Relaxed structures: LaYAl2O6

In LaYAl2O6 at 20 GPa, every La atom was replaced by Sc, Ti or Lu. Each began in the structure of LaYAl2O6, and the atoms and the lattice relaxed at 20 GPa within its symmetry.

ScYAl2O6 (P4/mmm), at 20 GPa, relaxed in PBEsol (VASP):
{"group": "P4/mmm", "cell": {"a": 3.551, "c": 7.097}, "sites": [["Al", "2g", 0, 0, 0.2469], ["O", "1a", 0, 0, 0], ["O", "1b", 0, 0, 0.5], ["O", "4i", 0, 0.5, 0.2456], ["Sc", "1c", 0.5, 0.5, 0], ["Y", "1d", 0.5, 0.5, 0.5]]}

TiYAl2O6 (P4/mmm), at 20 GPa, spin-polarized, relaxed in PBEsol (VASP):
{"group": "P4/mmm", "cell": {"a": 3.548, "c": 7.053}, "sites": [["Al", "2g", 0, 0, 0.2458], ["O", "1a", 0, 0, 0], ["O", "1b", 0, 0, 0.5], ["O", "4i", 0, 0.5, 0.2436], ["Ti", "1c", 0.5, 0.5, 0], ["Y", "1d", 0.5, 0.5, 0.5]]}
